Relaxed structures from a DFT study of W on Y's site in Y2O3 (Ia-3)

They can include metastable forms and reference structures, such as a clean host or a free molecule. Learned potentials proposed many of the starting structures, and made any amorphous part.

A periodic cell (O48WY31, charge +3), relaxed in r2SCAN:
80
Lattice="0 0 -10.6087 0 10.6087 0 10.6087 0 0" pbc="T T T"
Y 7.934 2.296 -10.594
Y 2.672 3.013 -10.552
O 9.31 9.367 -9.854
O 3.839 1.387 -9.576
O 6.825 3.914 -9.581
O 1.482 6.754 -9.572
O 9.852 1.299 -9.371
O 6.35 6.817 -9.252
O 1.239 9.852 -9.313
O 1.035 3.843 -9.224
O 4.175 9.119 -9.238
O 6.754 1.038 -9.127
O 3.919 4.258 -9.114
O 9.234 6.434 -9.121
Y 5.328 2.667 -8.295
Y 0.017 7.936 -8.312
Y 7.617 5.327 -7.953
Y 3.013 0.059 -7.937
Y 2.316 5.331 -7.943
Y 8.31 10.59 -7.939
Y 0.061 2.673 -7.598
Y 5.279 7.95 -7.621
O 1.388 1.034 -6.768
O 9.249 4.257 -6.822
O 3.912 6.362 -6.784
O 9.568 9.124 -6.756
O 6.693 9.577 -6.83
O 4.258 1.498 -6.69
O 6.359 3.825 -6.698
O 1.031 6.828 -6.695
O 9.118 1.373 -6.439
O 1.497 3.921 -6.352
O 6.782 6.694 -6.364
O 3.79 9.249 -6.353
Y 5.303 -0.001 -5.308
Y 10.607 0 -5.307
Y 2.667 2.317 -5.281
Y 7.949 2.99 -5.331
Y 5.303 5.304 -5.307
Y 10.607 5.305 -5.309
Y 2.657 7.619 -5.281
Y 7.939 8.291 -5.333
O 6.816 1.359 -4.261
O 9.11 6.688 -4.261
O 3.824 3.914 -4.25
O 1.487 9.236 -4.175
O 1.039 1.484 -3.856
O 9.577 3.782 -3.918
O 4.248 6.783 -3.916
O 6.349 9.111 -3.924
O 3.915 1.031 -3.785
O 6.694 4.247 -3.829
O 1.356 6.351 -3.793
O 9.219 9.573 -3.845
Y 5.327 2.659 -2.993
Y 10.547 7.934 -3.015
Y 2.299 0.017 -2.677
Y 2.989 5.282 -2.66
Y 8.29 5.278 -2.671
Y 7.593 10.549 -2.676
Y 10.589 2.674 -2.3
Y 5.278 7.941 -2.318
O 1.372 4.174 -1.494
O 6.687 6.349 -1.5
O 3.852 9.57 -1.486
O 6.432 1.49 -1.377
O 4.256 3.791 -1.362
O 9.571 6.765 -1.39
O 9.367 0.752 -1.301
O 0.756 9.311 -1.24
O 9.123 3.854 -1.041
O 3.783 6.693 -1.033
O 6.765 9.221 -1.038
O 1.296 1.238 -0.758
Y 7.934 7.596 -0.062
Y 5.303 0 -0.003
W 10.605 0 -0.002
Y -0.001 5.304 -0.003
Y 5.303 5.304 -0.003
Y 2.674 8.309 -0.02

A periodic cell (O48WY31, charge +1, atomic moments summing to 1.9 μB), relaxed in r2SCAN:
80
Lattice="0 0 -10.6087 0 10.6087 0 10.6087 0 0" pbc="T T T"
Y 7.961 2.285 -10.587
Y 2.644 2.992 -10.575
O 9.233 9.332 -9.729
O 3.828 1.383 -9.576
O 6.811 3.924 -9.566
O 1.494 6.715 -9.574
O 9.67 1.394 -9.308
O 1.306 9.713 -9.266
O 1.035 3.833 -9.228
O 6.352 6.817 -9.245
O 4.213 9.119 -9.236
O 6.708 1.038 -9.115
O 3.919 4.259 -9.116
O 9.236 6.407 -9.12
Y 5.313 2.66 -8.299
Y 0.023 7.983 -8.347
Y 2.99 0.032 -7.966
Y 2.306 5.316 -7.951
Y 7.616 5.323 -7.958
Y 8.334 10.601 -7.975
Y 0.023 2.641 -7.627
Y 5.291 7.96 -7.618
O 1.38 1.035 -6.782
O 9.239 4.257 -6.818
O 3.919 6.354 -6.795
O 6.691 9.571 -6.819
O 4.254 1.494 -6.689
O 6.354 3.817 -6.69
O 1.035 6.822 -6.7
O 9.573 9.118 -6.728
O 9.116 1.375 -6.39
O 1.49 3.919 -6.354
O 6.79 6.689 -6.354
O 3.792 9.241 -6.356
Y 5.302 -0.001 -5.306
Y 10.606 0.001 -5.307
Y 2.654 2.307 -5.292
Y 7.958 2.995 -5.317
Y 5.302 5.303 -5.308
Y 10.607 5.305 -5.308
Y 2.649 7.614 -5.294
Y 7.954 8.301 -5.322
O 6.814 1.367 -4.259
O 3.815 3.919 -4.258
O 9.116 6.689 -4.259
O 1.489 9.233 -4.226
O 1.035 1.49 -3.885
O 9.573 3.788 -3.914
O 4.254 6.79 -3.924
O 6.353 9.113 -3.925
O 3.915 1.037 -3.793
O 6.687 4.256 -3.82
O 1.367 6.35 -3.797
O 9.226 9.572 -3.83
Y 5.317 2.65 -2.997
Y 10.586 7.966 -2.986
Y 2.991 5.288 -2.654
Y 8.3 5.291 -2.662
Y 2.271 0.004 -2.639
Y 7.617 10.578 -2.648
Y 10.582 2.625 -2.267
Y 5.292 7.948 -2.314
O 1.371 4.2 -1.495
O 6.688 6.35 -1.498
O 3.899 9.571 -1.498
O 6.392 1.489 -1.377
O 4.253 3.789 -1.369
O 9.569 6.777 -1.386
O 9.3 0.897 -1.348
O 0.937 9.213 -1.306
O 9.113 3.894 -1.038
O 3.796 6.684 -1.045
O 6.779 9.225 -1.04
O 1.373 1.276 -0.883
W -0.001 0 -0.003
Y 5.304 -0.001 -0.002
Y 0 5.305 -0.004
Y 5.303 5.303 -0.004
Y 7.962 7.618 -0.036
Y 2.644 8.322 -0.028

A periodic cell (O48WY31, charge -1, atomic moments summing to 2.1 μB), relaxed in r2SCAN:
80
Lattice="0 0 -10.6087 0 10.6087 0 10.6087 0 0" pbc="T T T"
W 0.13 0.13 -10.481
Y 2.54 2.909 -10.51
O 3.919 1.392 -9.625
O 6.797 3.93 -9.573
O 1.489 6.698 -9.586
O 9.216 9.303 -9.618
O 9.522 1.465 -9.265
O 0.986 3.921 -9.219
O 6.342 6.823 -9.241
O 4.233 9.138 -9.248
O 6.697 1.024 -9.121
O 3.906 4.253 -9.098
O 9.212 6.382 -9.129
O 1.345 9.523 -9.146
Y 5.315 2.65 -8.319
Y 0.002 7.967 -8.327
Y 2.909 0.101 -8.07
Y 2.292 5.317 -7.961
Y 7.616 5.309 -7.964
Y 8.328 10.595 -7.986
Y 0.1 2.541 -7.702
Y 5.269 7.98 -7.623
O 9.243 4.256 -6.827
O 3.919 6.354 -6.796
O 6.679 9.562 -6.816
O 1.392 0.987 -6.69
O 4.252 1.512 -6.704
O 6.354 3.814 -6.691
O 1.038 6.8 -6.68
O 9.558 9.1 -6.687
O 9.137 1.363 -6.378
O 1.511 3.907 -6.358
O 6.785 6.686 -6.353
O 3.784 9.243 -6.354
Y 5.289 0.002 -5.331
Y 2.65 2.293 -5.295
Y 7.98 2.988 -5.341
Y 0.001 5.28 -5.321
Y 5.297 5.298 -5.313
Y 2.646 7.617 -5.301
Y 7.947 8.298 -5.311
Y 10.601 10.597 -5.29
O 6.821 1.37 -4.269
O 3.814 3.921 -4.256
O 9.12 6.684 -4.263
O 1.48 9.214 -4.229
O 1.026 1.491 -3.913
O 9.562 3.796 -3.931
O 4.258 6.785 -3.925
O 6.346 9.119 -3.927
O 3.93 1.039 -3.811
O 6.686 4.259 -3.826
O 1.369 6.343 -3.788
O 9.223 9.553 -3.809
Y 5.309 2.648 -2.994
Y 10.602 7.98 -2.96
Y 8.298 5.3 -2.663
Y 2.284 0.003 -2.644
Y 2.987 5.271 -2.629
Y 7.649 10.603 -2.632
Y 10.594 2.624 -2.282
Y 5.298 7.947 -2.313
O 1.362 4.232 -1.474
O 6.683 6.347 -1.492
O 3.922 9.559 -1.511
O 9.302 0.993 -1.393
O 6.38 1.482 -1.397
O 4.254 3.783 -1.367
O 9.552 6.802 -1.387
O 0.993 9.218 -1.308
O 1.465 1.346 -1.088
O 9.1 3.924 -1.051
O 6.799 9.223 -1.059
O 3.795 6.68 -1.047
Y 7.966 2.284 0.001
Y 5.278 5.289 -0.001
Y 10.596 5.322 -0.009
Y 7.978 7.651 -0.009
Y 2.624 8.329 -0.016
Y 5.32 10.602 -0.015

A periodic cell (O48WY31, atomic moments summing to 2.8 μB), relaxed in r2SCAN:
80
Lattice="0 0 -10.6087 0 10.6087 0 10.6087 0 0" pbc="T T T"
Y 7.983 2.272 -10.599
Y 2.633 2.975 -10.59
O 3.829 1.381 -9.57
O 6.809 3.921 -9.568
O 1.493 6.7 -9.574
O 9.182 9.277 -9.636
O 9.633 1.425 -9.28
O 1.04 3.83 -9.23
O 6.355 6.81 -9.242
O 4.23 9.123 -9.234
O 1.33 9.634 -9.187
O 6.7 1.037 -9.117
O 3.924 4.257 -9.116
O 9.23 6.376 -9.125
Y 5.314 2.652 -8.304
Y 0.01 7.982 -8.34
Y 2.974 0.022 -7.977
Y 2.305 5.314 -7.957
Y 7.617 5.312 -7.964
Y 8.336 10.597 -7.986
Y 0.02 2.634 -7.636
Y 5.296 7.962 -7.621
O 1.38 1.042 -6.781
O 9.238 4.252 -6.813
O 3.923 6.354 -6.797
O 6.686 9.566 -6.813
O 4.256 1.496 -6.686
O 6.352 3.815 -6.687
O 1.041 6.81 -6.689
O 9.571 9.114 -6.704
O 9.122 1.377 -6.38
O 1.495 3.925 -6.353
O 6.793 6.684 -6.356
O 3.797 9.239 -6.359
Y 5.303 0 -5.307
Y 10.607 0 -5.306
Y 2.652 2.306 -5.296
Y 7.96 2.989 -5.315
Y 5.303 5.304 -5.308
Y 10.607 5.304 -5.307
Y 2.646 7.619 -5.299
Y 7.955 8.302 -5.319
O 6.81 1.369 -4.255
O 3.814 3.924 -4.258
O 9.111 6.683 -4.26
O 1.484 9.231 -4.234
O 1.036 1.494 -3.91
O 9.565 3.798 -3.925
O 4.254 6.793 -3.927
O 6.351 9.112 -3.928
O 3.921 1.042 -3.801
O 6.683 4.255 -3.818
O 1.367 6.356 -3.801
O 9.226 9.566 -3.832
Y 5.311 2.646 -2.993
Y 10.586 7.974 -2.978
Y 8.301 5.293 -2.656
Y 2.27 0.011 -2.628
Y 2.988 5.297 -2.649
Y 7.632 10.587 -2.637
Y 10.595 2.626 -2.274
Y 5.292 7.956 -2.31
O 1.376 4.231 -1.488
O 6.683 6.352 -1.498
O 3.906 9.572 -1.496
O 9.276 0.975 -1.427
O 6.376 1.485 -1.38
O 4.251 3.798 -1.372
O 9.566 6.779 -1.384
O 0.974 9.183 -1.333
O 1.423 1.331 -0.977
O 9.113 3.908 -1.04
O 3.798 6.686 -1.045
O 6.778 9.227 -1.044
Y 5.304 -0.001 -0.002
W 10.607 -0.001 -0.003
Y -0.001 5.304 -0.002
Y 5.304 5.304 -0.003
Y 7.973 7.632 -0.023
Y 2.624 8.336 -0.015

A periodic cell (O48WY31, charge +2, atomic moments summing to 1 μB), relaxed in r2SCAN:
80
Lattice="0 0 -10.6087 0 10.6087 0 10.6087 0 0" pbc="T T T"
Y 7.951 2.287 -10.594
Y 2.658 2.998 -10.563
O 9.276 9.347 -9.761
O 3.836 1.383 -9.574
O 6.819 3.916 -9.573
O 1.487 6.731 -9.572
O 9.758 1.331 -9.35
O 1.26 9.759 -9.28
O 1.036 3.837 -9.228
O 6.354 6.816 -9.249
O 4.188 9.12 -9.238
O 6.73 1.039 -9.123
O 3.92 4.255 -9.116
O 9.234 6.419 -9.123
Y 5.322 2.663 -8.296
Y 0.015 7.952 -8.323
Y 2.997 0.048 -7.952
Y 7.618 5.322 -7.957
Y 8.32 10.591 -7.955
Y 2.313 5.323 -7.948
Y 0.047 2.659 -7.613
Y 5.285 7.954 -7.622
O 1.382 1.037 -6.774
O 9.246 4.253 -6.819
O 3.917 6.359 -6.79
O 6.691 9.57 -6.823
O 4.254 1.495 -6.69
O 6.358 3.821 -6.693
O 1.036 6.82 -6.695
O 9.568 9.12 -6.734
O 9.12 1.373 -6.422
O 1.494 3.921 -6.355
O 6.786 6.69 -6.362
O 3.791 9.247 -6.358
Y -0.001 0 -5.307
Y 5.304 0 -5.307
Y 2.662 2.314 -5.288
Y 7.953 2.989 -5.325
Y 5.303 5.304 -5.307
Y 10.608 5.304 -5.307
Y 2.653 7.619 -5.289
Y 7.945 8.294 -5.326
O 6.815 1.362 -4.256
O 3.821 3.918 -4.253
O 9.112 6.687 -4.258
O 1.487 9.235 -4.191
O 1.038 1.489 -3.88
O 9.569 3.788 -3.919
O 4.248 6.787 -3.921
O 6.352 9.113 -3.924
O 3.915 1.037 -3.791
O 6.689 4.249 -3.824
O 1.361 6.355 -3.795
O 9.224 9.571 -3.84
Y 5.321 2.654 -2.992
Y 10.559 7.949 -3.001
Y 2.286 0.017 -2.659
Y 2.988 5.285 -2.657
Y 8.293 5.285 -2.666
Y 7.609 10.56 -2.662
Y 10.591 2.656 -2.29
Y 5.284 7.945 -2.317
O 1.372 4.189 -1.49
O 6.686 6.353 -1.498
O 3.876 9.569 -1.491
O 6.419 1.488 -1.375
O 4.252 3.792 -1.364
O 9.57 6.771 -1.386
O 9.346 0.849 -1.334
O 0.848 9.277 -1.264
O 9.119 3.877 -1.042
O 3.787 6.692 -1.04
O 6.77 9.225 -1.04
O 1.33 1.261 -0.852
Y 7.949 7.61 -0.051
Y 5.303 0 -0.002
W 10.607 0 -0.002
Y 5.303 5.304 -0.002
Y 10.607 5.304 -0.002
Y 2.655 8.321 -0.019

A periodic cell (O48WY31, charge +3), relaxed in r2SCAN:
80
Lattice="0 0 -10.6087 0 10.6087 0 10.6087 0 0" pbc="T T T"
O 6.782 3.93 -9.554
O 9.201 9.243 -9.558
O 1.49 6.757 -9.54
O 3.568 1.209 -9.316
O 9.559 1.5 -9.237
O 1.026 3.848 -9.244
O 6.303 6.844 -9.241
O 6.648 1.051 -9.116
O 3.915 4.197 -9.113
O 9.22 6.37 -9.093
O 4.169 9.325 -9.082
O 1.596 9.758 -8.921
Y 5.331 2.677 -8.29
Y 10.591 7.927 -8.268
Y 8.312 0 -7.957
Y 2.303 5.305 -7.96
Y 7.609 5.306 -7.96
W 3.012 10.606 -7.957
Y 10.588 2.684 -7.648
Y 5.325 7.93 -7.628
O 1.597 0.859 -7.003
O 4.167 1.285 -6.838
O 9.218 4.243 -6.823
O 3.914 6.405 -6.802
O 6.646 9.555 -6.803
O 6.305 3.766 -6.677
O 1.025 6.759 -6.675
O 9.559 9.108 -6.68
O 3.566 9.397 -6.599
O 9.201 1.367 -6.357
O 1.491 3.852 -6.38
O 6.78 6.679 -6.364
Y 5.364 0.003 -5.277
Y 2.676 2.299 -5.305
Y 7.974 2.987 -5.308
Y 5.302 5.312 -5.296
Y 10.598 5.277 -5.298
Y 2.593 7.577 -5.294
Y 7.963 8.275 -5.303
Y 10.601 10.553 -5.284
O 6.797 1.356 -4.296
O 3.801 3.907 -4.284
O 9.127 6.678 -4.26
O 1.522 9.222 -4.251
O 1.067 1.492 -3.996
O 3.944 1.027 -3.861
O 9.558 3.797 -3.933
O 4.246 6.816 -3.936
O 6.339 9.118 -3.933
O 6.678 4.254 -3.823
O 1.385 6.34 -3.827
O 9.252 9.568 -3.817
Y 5.307 2.661 -3.003
Y 0.005 7.941 -2.974
Y 2.329 0 -2.655
Y 7.629 0 -2.655
Y 2.999 5.305 -2.654
Y 8.293 5.304 -2.654
Y 0.004 2.666 -2.334
Y 5.306 7.949 -2.308
O 9.251 1.041 -1.493
O 1.385 4.268 -1.482
O 6.677 6.356 -1.486
O 6.339 1.491 -1.378
O 4.247 3.794 -1.374
O 9.557 6.812 -1.374
O 3.944 9.583 -1.449
O 1.068 9.117 -1.312
O 1.523 1.387 -1.058
O 9.128 3.93 -1.047
O 3.803 6.704 -1.025
O 6.796 9.254 -1.015
Y 5.363 -0.001 -0.032
Y 10.601 0.056 -0.025
Y 7.963 2.332 -0.007
Y 2.595 3.033 -0.018
Y 5.301 5.296 -0.012
Y 10.598 5.332 -0.011
Y 7.972 7.624 -0.001
Y 2.678 8.312 -0.003

A periodic cell (O48WY31, charge +1, atomic moments summing to 1.9 μB), relaxed in r2SCAN:
80
Lattice="0 0 -10.6087 0 10.6087 0 10.6087 0 0" pbc="T T T"
Y 0.017 0.039 -10.604
Y 2.624 2.996 -10.605
Y 7.965 7.625 -10.604
Y 2.671 8.325 -10.594
Y 5.311 10.604 -10.598
O 6.788 3.929 -9.561
O 1.497 6.72 -9.552
O 9.173 9.244 -9.563
O 3.641 1.27 -9.416
O 9.556 1.503 -9.233
O 1.036 3.83 -9.239
O 6.326 6.822 -9.235
O 4.225 9.206 -9.172
O 6.664 1.052 -9.116
O 3.92 4.227 -9.115
O 9.231 6.372 -9.101
O 1.513 9.684 -9.005
Y 5.296 2.643 -8.282
Y 0.019 7.966 -8.285
W 3.009 0 -7.96
Y 8.307 0 -7.959
Y 2.309 5.304 -7.959
Y 7.612 5.304 -7.959
Y 0.02 2.642 -7.632
Y 5.297 7.966 -7.636
O 1.512 0.926 -6.913
O 9.231 4.237 -6.816
O 3.919 6.383 -6.803
O 6.664 9.557 -6.802
O 4.225 1.402 -6.746
O 6.326 3.788 -6.683
O 1.036 6.779 -6.679
O 9.556 9.106 -6.685
O 3.64 9.34 -6.502
O 9.173 1.365 -6.355
O 1.497 3.889 -6.365
O 6.788 6.679 -6.357
Y 5.311 0.005 -5.321
Y 2.671 2.284 -5.324
Y 7.965 2.984 -5.313
Y 5.3 5.31 -5.307
Y 10.604 5.288 -5.306
Y 2.624 7.613 -5.313
Y 7.954 8.289 -5.306
Y 0.018 10.57 -5.313
O 6.787 1.364 -4.286
O 3.806 3.915 -4.274
O 9.122 6.68 -4.26
O 1.503 9.22 -4.24
O 1.053 1.487 -3.972
O 9.558 3.805 -3.934
O 4.249 6.812 -3.938
O 6.34 9.117 -3.932
O 3.933 1.034 -3.836
O 6.681 4.255 -3.822
O 1.38 6.347 -3.825
O 9.242 9.568 -3.822
Y 5.301 2.654 -3.003
Y 0.001 7.952 -2.982
Y 2.317 0 -2.655
Y 7.614 0 -2.655
Y 2.994 5.304 -2.655
Y 8.295 5.304 -2.655
Y 0.001 2.657 -2.327
Y 5.301 7.955 -2.307
O 9.243 1.041 -1.487
O 1.38 4.263 -1.484
O 6.681 6.354 -1.488
O 3.932 9.575 -1.473
O 6.34 1.492 -1.377
O 4.249 3.797 -1.371
O 9.558 6.804 -1.375
O 1.053 9.123 -1.337
O 1.503 1.389 -1.069
O 9.122 3.929 -1.049
O 3.807 6.694 -1.035
O 6.787 9.245 -1.023
Y 7.954 2.32 -0.004
Y 5.301 5.299 -0.002
Y 10.604 5.321 -0.002

A periodic cell (O48WY31, charge -1, atomic moments summing to 1.8 μB), relaxed in r2SCAN:
80
Lattice="0 0 -10.6087 0 10.6087 0 10.6087 0 0" pbc="T T T"
Y 7.939 2.314 -10.606
Y 10.593 5.313 -10.603
Y 7.977 7.627 -10.598
Y 5.26 0.02 -10.53
O 3.993 1.571 -9.815
O 6.798 3.951 -9.581
O 1.486 6.698 -9.576
O 9.149 9.243 -9.564
O 9.571 1.502 -9.243
O 1.03 3.816 -9.243
O 6.328 6.854 -9.233
O 1.395 9.685 -9.208
O 6.71 1.034 -9.09
O 3.913 4.319 -9.125
O 9.234 6.357 -9.111
O 4.041 9.145 -9.054
Y 5.26 2.629 -8.319
Y 0.084 8.008 -8.239
Y 2.286 5.292 -7.969
Y 7.617 5.314 -7.961
Y 8.319 10.6 -7.956
W 2.568 10.04 -7.654
Y 0.028 2.626 -7.63
Y 5.298 7.974 -7.595
O 1.512 0.913 -6.881
O 9.247 4.219 -6.837
O 3.9 6.366 -6.81
O 6.693 9.571 -6.805
O 6.38 3.858 -6.703
O 0.957 6.656 -6.694
O 9.507 9.074 -6.675
O 4.411 1.667 -6.544
O 9.189 1.351 -6.356
O 1.498 3.849 -6.36
O 6.779 6.693 -6.349
O 3.877 9.294 -6.297
Y 2.555 7.656 -5.414
Y 5.35 0.075 -5.335
Y 2.721 2.298 -5.311
Y 7.953 2.984 -5.339
Y 10.6 5.249 -5.3
Y 5.284 5.312 -5.321
Y 7.94 8.291 -5.291
Y 0.078 10.496 -5.349
O 3.8 3.935 -4.259
O 9.104 6.654 -4.265
O 6.838 1.393 -4.245
O 1.512 9.202 -4.172
O 1.06 1.462 -3.973
O 4.255 6.829 -3.952
O 9.534 3.78 -3.937
O 1.363 6.345 -3.857
O 6.354 9.139 -3.922
O 3.953 1.038 -3.773
O 6.674 4.265 -3.828
O 9.248 9.542 -3.812
Y 5.314 2.662 -2.977
Y 10.608 7.935 -2.99
Y 2.999 5.348 -2.684
Y 8.285 5.295 -2.655
Y 2.325 0.004 -2.639
Y 7.611 10.602 -2.642
Y 0.005 2.651 -2.342
Y 5.299 7.977 -2.319
O 9.226 1.059 -1.51
O 1.36 4.295 -1.539
O 6.683 6.36 -1.5
O 6.353 1.48 -1.369
O 4.272 3.879 -1.415
O 9.556 6.792 -1.38
O 1.025 9.111 -1.366
O 3.929 9.563 -1.444
O 1.478 1.404 -1.082
O 9.113 3.921 -1.052
O 3.809 6.711 -1.047
O 6.802 9.23 -1.028
Y 10.592 0.033 -0.045
Y 2.667 3.025 -0.034
Y 5.298 5.324 -0.003
Y 2.641 8.309 -0.007

A periodic cell (O48WY31, charge -3), relaxed in r2SCAN:
80
Lattice="0 0 -10.6087 0 10.6087 0 10.6087 0 0" pbc="T T T"
Y 5.266 5.296 -10.602
Y 7.946 7.646 -10.576
Y 5.327 10.542 -10.572
Y 0.135 0.179 -10.49
Y 2.501 2.874 -10.423
O 3.899 1.302 -9.617
O 6.76 3.925 -9.579
O 1.492 6.753 -9.57
O 9.17 9.273 -9.549
O 4.458 8.877 -9.421
O 9.417 1.587 -9.268
O 0.903 3.998 -9.222
O 6.389 6.752 -9.218
O 6.674 1.04 -9.118
O 3.898 4.287 -9.121
O 9.238 6.41 -9.09
O 1.52 9.605 -9.081
W 2.394 0.629 -8.346
Y 5.247 2.623 -8.32
Y 0.029 8.001 -8.3
Y 8.311 0.034 -7.972
Y 2.264 5.293 -7.952
Y 7.613 5.289 -7.963
Y 0.227 2.466 -7.757
Y 5.254 7.977 -7.609
O 4.156 1.491 -6.778
O 3.904 6.285 -6.797
O 6.707 9.575 -6.839
O 6.324 3.772 -6.695
O 9.176 4.333 -6.745
O 1.027 6.808 -6.682
O 9.566 9.107 -6.672
O 1.496 0.824 -6.564
O 9.154 1.361 -6.361
O 1.477 3.943 -6.303
O 6.784 6.672 -6.337
O 3.993 9.033 -6.117
Y 5.245 0.005 -5.41
Y 2.642 2.297 -5.335
Y 7.993 2.994 -5.348
Y 5.29 5.28 -5.318
Y 10.58 5.295 -5.33
Y 2.659 7.584 -5.282
Y 7.936 8.308 -5.316
Y 10.594 10.595 -5.259
O 6.806 1.381 -4.292
O 3.815 3.906 -4.261
O 9.102 6.706 -4.25
O 1.473 9.192 -4.227
O 3.928 1.044 -3.852
O 1.005 1.514 -3.94
O 9.547 3.831 -3.926
O 4.27 6.733 -3.899
O 6.352 9.123 -3.939
O 6.685 4.259 -3.823
O 1.36 6.325 -3.766
O 9.218 9.549 -3.79
Y 5.294 2.634 -3.002
Y 0.006 7.972 -2.959
Y 2.309 0.007 -2.681
Y 7.611 0.016 -2.665
Y 8.277 5.328 -2.663
Y 2.993 5.246 -2.615
Y 10.599 2.68 -2.322
Y 5.304 7.957 -2.333
O 9.222 1.107 -1.521
O 1.342 4.284 -1.462
O 6.668 6.359 -1.492
O 3.943 9.575 -1.545
O 6.331 1.459 -1.403
O 4.294 3.799 -1.383
O 9.518 6.847 -1.375
O 1.065 9.153 -1.35
O 1.502 1.429 -1.213
O 3.79 6.674 -1.066
O 6.834 9.222 -1.076
O 9.081 3.984 -1.05
Y 7.913 2.334 -0.034
Y 10.595 5.369 -0.017
Y 2.708 8.313 -0.001

A periodic cell (O48WY31, charge -3, atomic moments summing to 1.9 μB), relaxed in r2SCAN:
80
Lattice="0 0 -10.6087 0 10.6087 0 10.6087 0 0" pbc="T T T"
Y 5.283 5.344 -10.607
Y 10.573 5.318 -10.599
Y 7.979 7.625 -10.577
Y 5.274 0.027 -10.522
Y 2.639 8.364 -10.503
O 4.003 1.595 -9.824
O 6.792 3.964 -9.588
O 1.443 6.683 -9.648
O 9.14 9.247 -9.577
O 9.544 1.521 -9.27
O 1.029 3.815 -9.253
O 1.365 9.862 -9.254
O 6.317 6.846 -9.223
O 6.714 1.061 -9.091
O 3.899 4.334 -9.137
O 9.203 6.328 -9.137
O 4.185 9.234 -9.06
Y 5.262 2.651 -8.327
Y 0.198 8.094 -8.202
Y 2.27 5.33 -7.98
Y 8.313 10.594 -7.964
Y 7.622 5.326 -7.949
Y 0.045 2.589 -7.644
Y 5.253 7.962 -7.561
W 2.606 9.896 -7.615
O 1.448 0.978 -6.914
O 9.239 4.211 -6.827
O 3.911 6.261 -6.77
O 6.698 9.57 -6.815
O 6.394 3.861 -6.704
O 0.889 6.614 -6.711
O 9.471 9.069 -6.686
O 4.47 1.71 -6.535
O 9.16 1.343 -6.375
O 1.507 3.856 -6.37
O 6.778 6.689 -6.329
O 3.998 9.193 -6.132
Y 2.517 7.684 -5.482
Y 2.704 2.25 -5.368
Y 7.957 2.965 -5.351
Y 0.164 10.453 -5.429
Y 5.354 0.069 -5.347
Y 10.604 5.227 -5.304
Y 5.272 5.297 -5.301
Y 7.947 8.295 -5.291
O 3.779 3.915 -4.25
O 9.1 6.641 -4.266
O 6.844 1.393 -4.231
O 1.513 9.175 -4.115
O 1.073 1.45 -3.976
O 9.522 3.771 -3.941
O 1.35 6.324 -3.857
O 4.283 6.797 -3.908
O 6.368 9.14 -3.907
O 3.953 1.024 -3.777
O 6.672 4.245 -3.814
O 9.249 9.52 -3.801
Y 5.295 2.652 -2.987
Y 0.006 7.934 -2.983
Y 8.275 5.297 -2.662
Y 2.992 5.361 -2.686
Y 7.622 10.6 -2.653
Y 2.323 10.598 -2.637
Y 0.011 2.645 -2.366
Y 5.283 7.989 -2.308
O 9.213 1.09 -1.541
O 1.352 4.29 -1.546
O 6.674 6.363 -1.499
O 6.353 1.493 -1.379
O 4.269 3.889 -1.417
O 9.535 6.792 -1.385
O 1.027 9.098 -1.352
O 3.926 9.579 -1.423
O 1.476 1.415 -1.102
O 9.101 3.924 -1.074
O 3.799 6.738 -1.015
O 6.808 9.237 -1.023
Y 10.576 0.028 -0.063
Y 7.935 2.328 -0.011
Y 2.654 3.029 -0.036

A periodic cell (O48WY31, charge -2, atomic moments summing to 1 μB), relaxed in r2SCAN:
80
Lattice="0 0 -10.6087 0 10.6087 0 10.6087 0 0" pbc="T T T"
Y 5.272 5.3 -10.607
Y 7.949 7.642 -10.577
Y 2.71 8.321 -10.6
Y 5.345 10.537 -10.583
Y 0.131 0.159 -10.51
Y 2.514 2.93 -10.453
O 3.872 1.303 -9.639
O 6.765 3.921 -9.577
O 1.495 6.758 -9.565
O 9.173 9.274 -9.549
O 4.439 8.915 -9.395
O 9.459 1.555 -9.242
O 0.91 3.985 -9.225
O 6.384 6.753 -9.22
O 6.671 1.044 -9.112
O 3.898 4.286 -9.125
O 9.239 6.409 -9.086
O 1.508 9.66 -9.057
W 2.485 0.664 -8.314
Y 5.256 2.64 -8.322
Y 0.033 8.005 -8.298
Y 8.306 0.025 -7.963
Y 7.615 5.289 -7.967
Y 2.27 5.307 -7.949
Y 0.163 2.551 -7.718
Y 5.253 7.973 -7.603
O 4.104 1.447 -6.829
O 9.215 4.277 -6.797
O 3.904 6.283 -6.794
O 6.704 9.568 -6.834
O 1.417 0.843 -6.665
O 6.321 3.764 -6.694
O 1.025 6.804 -6.679
O 9.562 9.111 -6.673
O 9.155 1.367 -6.355
O 1.469 3.932 -6.31
O 6.792 6.66 -6.34
O 3.992 9.032 -6.108
Y 5.253 10.598 -5.401
Y 2.645 2.295 -5.342
Y 7.984 2.989 -5.34
Y 5.292 5.284 -5.311
Y 10.578 5.298 -5.328
Y 2.66 7.583 -5.279
Y 7.933 8.299 -5.312
Y 10.58 10.581 -5.255
O 6.804 1.381 -4.288
O 3.805 3.898 -4.271
O 9.104 6.697 -4.253
O 1.473 9.202 -4.23
O 1.018 1.508 -3.954
O 3.925 1.044 -3.87
O 9.545 3.826 -3.931
O 4.266 6.729 -3.897
O 6.353 9.127 -3.938
O 6.678 4.252 -3.817
O 1.355 6.32 -3.768
O 9.219 9.546 -3.791
Y 5.288 2.631 -2.999
Y 0.007 7.968 -2.959
Y 2.316 0.006 -2.678
Y 7.614 0.017 -2.664
Y 8.275 5.322 -2.66
Y 2.992 5.252 -2.62
Y 10.603 2.679 -2.326
Y 5.304 7.953 -2.335
O 9.238 1.094 -1.506
O 6.668 6.356 -1.49
O 3.95 9.579 -1.54
O 6.344 1.47 -1.396
O 4.262 3.784 -1.37
O 1.349 4.276 -1.449
O 9.52 6.843 -1.376
O 1.065 9.157 -1.344
O 1.512 1.427 -1.18
O 3.79 6.679 -1.061
O 6.834 9.223 -1.071
O 9.09 3.972 -1.048
Y 7.928 2.325 -0.021
Y 10.591 5.378 -0.016
